Crystal record: Ba2CoGa (R3m)

Ba2CoGa was derived from Ba2PtGa (R3m) by replacing Pt by Co.

r2SCAN: meta-GGA DFT, gave the structure
HSE06: hybrid DFT, relaxed for itself
PBEsol: plane-wave DFT, relaxed for itself
SevenNet-l3i5: machine-learned potential, relaxed for itself

Computing times, on virtual CPUs of a shared AMD EPYC server
Method | k-points | One run
r2SCAN | 10×10×10 | 1.9 min on 1 CPU
PBEsol | 10×10×10 | 69 s on 1 CPU
r2SCAN+rVV10 | 10×10×10 | 77 s on 1 CPU
HSE06 | 8×8×8 | 64 s on 8 CPUs
SevenNet-l3i5 | n/a | under 1 s on 1 CPU
PBEsol+DMFT (w2dynamics) | 10×10×10 | not given
One run is the wall time to compute the 4-atom cell from scratch, at fixed geometry with those k-points, plus any analysis of its bands, orbitals and charges, which differs between methods. DMFT's k-points and times are for primitive cells, which can have fewer atoms, and one run covers its bands and all the iterations of its loop.

The properties listed below are for a state with no moment on Co. The Fermi velocity is from interpolated bands, which at times puts it 10 to 20% too low. HSE06 tends to make a metal's bands too wide and its moments too large, so a GGA is often nearer to measurement. The density of states is a broadened average over interpolated bands, and can be 20% or more from the value at the Fermi level itself.

Property | r2SCAN | HSE06 | PBEsol | SevenNet-l3i5
Formation energy (eV/atom) | −0.013 | 0.141 | −0.094 | −0.197
Volume per atom (Å³) | 35.60 | 35.72 | 33.14 | 36.11
Bulk modulus (GPa) | n/a | n/a | 18 | n/a
Density of states at E_F (states/eV per atom) | 1.19 | 0.87 | 1.17 | n/a
Shear modulus (GPa) | n/a | n/a | 3 | n/a
Debye temperature from elasticity (K) | n/a | n/a | 86 | n/a
Highest phonon at Γ (cm⁻¹) | 186 | 165 | 201 | 199
Mean Fermi velocity (10⁵ m/s) | 1.9 | 2.6 | 2.1 | n/a

It has no band gap in r2SCAN. It has none in HSE06 either. With 13×13×13 k-points in place of 10×10×10, r2SCAN gives a mean Fermi velocity of 2.1 × 10⁵ m/s. Dynamical mean-field theory (PBEsol+DMFT in w2dynamics; U = 7.3 eV and J = 0.88 eV on Co d) describes the paramagnet at 600 K. Such results depend on U and J. The paramagnet is a Fermi liquid. It has a mass enhancement of 1.3 and no large unscreened d moment.

At 0 K, r2SCAN finds no imaginary vibration at the zone centre, though SevenNet-l3i5 finds almost no stiffness against one strain.

The crystal is trigonal (R3m). Its primitive cell in POSCAR format:
Ba2CoGa
1.0
-2.1451 3.7155 0
2.1451 3.7155 0
-2.1451 -1.2385 -8.9326
Ga Ba Co
1 2 1
Direct
0.2504 0.4993 0.2489
0.9992 0.0016 0.0024
0.8349 0.3302 0.4954
0.5839 0.8321 0.2482